Relaxed structures: LaLuF6

In LaLuF6, every Lu atom was replaced by Sc or Y. Each began in the structure of LaLuF6, and the atoms and the lattice relaxed within its symmetry.

LaYF6 (P2/m), relaxed in PBE (VASP) (doubtful):
{"group": "P2/m", "cell": {"a": 4.532, "b": 4.107, "c": 7.106, "beta": 90.31}, "sites": [["F", "1a", 0, 0, 0], ["F", "1f", 0, 0.5, 0.5], ["F", "2m", 0.3919, 0, 0.6563], ["F", "2n", 0.4002, 0.5, 0.1789], ["La", "1d", 0.5, 0, 0], ["Y", "1h", 0.5, 0.5, 0.5]]}

LaScF6 (P2/m), held on the lattice of LaLuF6, relaxed in PBE (VASP):
{"group": "P2/m", "cell": {"a": 4.485, "b": 4.05, "c": 7.008, "beta": 90.52}, "sites": [["F", "1a", 0, 0, 0], ["F", "1f", 0, 0.5, 0.5], ["F", "2m", 0.3889, 0, 0.6494], ["F", "2n", 0.4108, 0.5, 0.1926], ["La", "1d", 0.5, 0, 0], ["Sc", "1h", 0.5, 0.5, 0.5]]}
